Relaxed structures: Hf8N5

One point defect at a time was put into Hf8N5: N vacancy (site 1 of 4); N vacancy (site 4 of 4); Hf vacancy (site 4 of 4). The perfect cell has 26 atoms. Its lattice was held, and the atoms relaxed.

A neutral N vacancy (site 4 of 4) in Hf8N5 (P-4m2), 26-atom cell, relaxed in r2SCAN (VASP):
{"group": "I-42m", "cell": {"a": 6.343, "c": 18.276}, "sites": [["Hf", "4e", 0, 0, 0.1314], ["Hf", "4e", 0, 0, 0.3713], ["Hf", "8h", 0, 0.5, 0.121], ["Hf", "8i", 0.2466, 0.2466, 0.5056], ["Hf", "8i", 0.2496, 0.2496, 0.2444], ["N", "2b", 0, 0, 0.5], ["N", "4c", 0, 0.5, 0], ["N", "4e", 0, 0, 0.251], ["N", "8i", 0.2494, 0.2494, 0.1238]]}

A neutral N vacancy (site 4 of 4) in Hf8N5 (P-4m2), 26-atom cell, relaxed in PBEsol (VASP):
{"group": "I-42m", "cell": {"a": 6.315, "c": 18.153}, "sites": [["Hf", "4e", 0, 0, 0.1313], ["Hf", "4e", 0, 0, 0.3713], ["Hf", "8h", 0, 0.5, 0.1208], ["Hf", "8i", 0.2462, 0.2462, 0.5057], ["Hf", "8i", 0.2497, 0.2497, 0.2443], ["N", "2b", 0, 0, 0.5], ["N", "4c", 0, 0.5, 0], ["N", "4e", 0, 0, 0.2507], ["N", "8i", 0.2492, 0.2492, 0.124]]}

A neutral Hf vacancy (site 4 of 4) in Hf8N5 (P-4m2), 26-atom cell, relaxed in r2SCAN (VASP):
25
Lattice="-4.4852 4.4852 0 -4.4852 -4.4852 0 4.4852 0 9.1381" pbc="T T T"
Hf -4.485 -2.243 0.115
Hf -4.485 2.243 0.115
Hf -2.243 -2.072 2.214
Hf -2.243 2.072 2.214
N -4.485 -2.243 2.287
N -4.485 2.243 2.287
Hf -4.622 0 2.391
Hf 0.137 0 2.391
Hf -4.485 -2.243 4.499
Hf -4.485 2.243 4.499
N -4.476 0 4.555
N -0.009 0 4.555
Hf -2.243 0 4.673
Hf -4.526 0 6.743
Hf 0.041 0 6.743
Hf -2.243 -2.271 6.867
N -2.243 0 6.877
Hf -2.243 2.271 6.867
N 2.243 0 6.958
Hf -2.243 0 9.049
N 2.243 -2.22 9.104
N -4.459 0 9.098
N -0.026 0 9.098
Hf 2.243 0 9.101
N 2.243 2.22 9.104

A neutral Hf vacancy (site 4 of 4) in Hf8N5 (P-4m2), 26-atom cell, relaxed in PBEsol (VASP):
25
Lattice="-4.4656 4.4656 0 -4.4656 -4.4656 0 4.4656 0 9.0763" pbc="T T T"
Hf -4.466 -2.233 0.111
Hf -4.466 2.233 0.111
Hf -2.233 -2.107 2.2
Hf -2.233 2.107 2.2
N -4.466 -2.233 2.272
N -4.466 2.233 2.272
Hf -4.574 0 2.362
Hf 0.108 0 2.362
Hf -4.466 -2.233 4.464
N -4.457 0 4.523
N -0.009 0 4.523
Hf -4.466 2.233 4.464
Hf -2.233 0 4.648
Hf -4.502 0 6.712
Hf 0.037 0 6.712
Hf -2.233 -2.264 6.832
N -2.233 0 6.818
Hf -2.233 2.264 6.832
N 2.233 0 6.89
N -4.451 0 9.044
Hf -2.233 0 8.979
N -0.015 0 9.044
Hf 2.233 0 9.029
N 2.233 -2.217 9.051
N 2.233 2.217 9.051
